Computed properties of CsRbKCu3AsP (R3m)

CsRbKCu3AsP was modelled from Rb2KCu3As2 (R-3m) by replacing 50% of the As by P in an ordered pattern, then making a 1 + 1 superlattice of Rb and Cs (0001) planes.

Method
VASP relaxed the cell in HSE06, with PBE PAW potentials (P, K_sv, Cu, As, Rb_sv, Cs_sv), a 500 eV cutoff, Gaussian smearing of 0.02 eV, 25% exact exchange screened at 0.2 1/Å, and energies, forces and stresses corrected to twice the k-points along each axis by r2SCAN's change. A copy was also relaxed with r2SCAN (VASP) and the machine-learned potential MACE-MPA-0.

Computing times, on virtual CPUs of a shared Intel Xeon server
Method | k-points | One run
HSE06 (VASP) | 3×3×3 | not given
r2SCAN (VASP) | 5×5×5 | not given
SCAN (GPAW) | 5×5×5 | 7.7 min on 4 CPUs
TASK (GPAW) | 5×5×5 | 5.6 min on 2 CPUs
TPSSh (VASP) | 3×3×3 | not given
MACE-MPA-0 | n/a | under 1 s on 1 CPU
One run is the wall time to compute the 8-atom cell from scratch, at fixed geometry with those k-points, plus any analysis of its bands, orbitals and charges, which differs between methods. Semilocal runs correct the energies, forces and stresses of HSE06 (VASP) for a coarse k-mesh, and a single run's time leaves them out.

The formation energy's elemental references include orthorhombic P. The HSE06 k-mesh is coarse, which can put its gap about 0.05 eV off.

Structure
The crystal is trigonal (R3m). Its primitive cell in POSCAR format:
CsRbKCu3AsP
1.0
6.1877 0 0
-3.0939 5.3587 0
0 3.5725 6.7971
K Cu P As Cs Rb
1 3 1 1 1 1
Direct
0.9971 0.9941 0.0088
0.0079 0.4951 0.497
0.4871 0.4951 0.497
0.0079 0.0159 0.497
0.2382 0.4765 0.2853
0.7634 0.5269 0.7097
0.4075 0.8151 0.7774
0.5907 0.1814 0.2279

Properties
Property | HSE06 | r2SCAN | MACE-MPA-0
Band gap (eV) | 2.08 | 1.59 | n/a
Formation energy (eV/atom) | −0.353 | −0.347 | −0.251
Volume per atom (Å³) | 28.17 | 27.48 | 29.10
Bulk modulus (GPa) | n/a | n/a | 12
Harmonic-mean electron mass (m_e) | n/a | 0.579 | n/a
Harmonic-mean hole mass (m_e) | n/a | 1.26 | n/a

Stability
At 0 K, PBEsol in the program VASP finds no imaginary vibration at the zone centre.